Relaxed structures: ZnSe

Films of ZnSe were cut with (001) or (010) faces. Each has the bulk's composition, and bare surfaces. The in-plane lattice was held at the bulk's, and all atoms relaxed.

ZnSe (Pmmn), relaxed in r2SCAN (VASP):
{"group": "Pmmn", "origin": 2, "cell": {"a": 4.008, "b": 12.388, "c": 5.934}, "sites": [["Se", "2b", 0.25, 0.75, 0.1649], ["Se", "4e", 0.25, 0.0931, 0.3229], ["Zn", "2a", 0.25, 0.25, 0.0684], ["Zn", "4e", 0.25, 0.6056, 0.441]]}

The (001) surface of ZnSe (Pmmn), 8.0 Å film, relaxed in r2SCAN (VASP):
16
Lattice="4.009 0 0 0 12.3832 0 0 0 20.7977" pbc="T T F"
Se 0 6.192 6.084
Zn 2.004 6.192 7.235
Zn 0 0 7.471
Se 2.004 0 8.585
Se 2.004 4.274 9.197
Se 2.004 8.109 9.197
Zn 2.004 2.001 10.268
Zn 2.004 10.382 10.268
Zn 0 4.191 10.53
Zn 0 8.193 10.53
Se 0 1.918 11.6
Se 0 10.465 11.6
Se 0 6.192 12.213
Zn 2.004 6.192 13.326
Zn 0 0 13.563
Se 2.004 0 14.714

The (001) surface of ZnSe (Pmmn), 8.0 Å film, relaxed in PBEsol (GPAW):
16
Lattice="3.9835 0 0 0 12.2724 0 0 0 20.7977" pbc="T T F"
Se 0 6.136 6.181
Zn 0 0 7.353
Zn 1.992 6.136 7.368
Se 1.992 0 8.514
Se 1.992 4.297 9.283
Se 1.992 7.975 9.283
Zn 1.992 1.966 10.164
Zn 1.992 10.306 10.164
Zn 0 4.17 10.633
Zn 0 8.103 10.633
Se 0 1.839 11.514
Se 0 10.433 11.514
Se 0 6.136 12.283
Zn 0 0 13.43
Zn 1.992 6.136 13.445
Se 1.992 0 14.617

The (010) surface of ZnSe (Pmmn), 12.3 Å film, relaxed in r2SCAN (VASP):
12
Lattice="5.9437 0 0 0 4.009 0 0 0 22.9426" pbc="T T F"
Se 3.999 0 6.289
Zn 2.868 2.004 6.926
Zn 5.43 0 8.269
Se 0.918 2.004 8.358
Zn 2.508 2.004 10.21
Se 3.954 0 10.27
Zn 3.436 0 12.733
Se 1.989 2.004 12.672
Se 5.026 0 14.585
Zn 0.514 2.004 14.674
Zn 3.076 0 16.016
Se 1.944 2.004 16.654

The (010) surface of ZnSe (Pmmn), 12.3 Å film, relaxed in PBEsol (GPAW):
12
Lattice="5.9686 0 0 0 3.9835 0 0 0 22.9426" pbc="T T F"
Se 3.981 0 6.337
Zn 2.853 1.992 7.005
Zn 5.43 0 8.288
Se 0.885 1.992 8.396
Zn 2.488 1.992 10.224
Se 3.931 0 10.261
Zn 3.481 0 12.718
Se 2.037 1.992 12.681
Se 5.084 0 14.546
Zn 0.539 1.992 14.655
Zn 3.116 0 15.938
Se 1.987 1.992 16.605
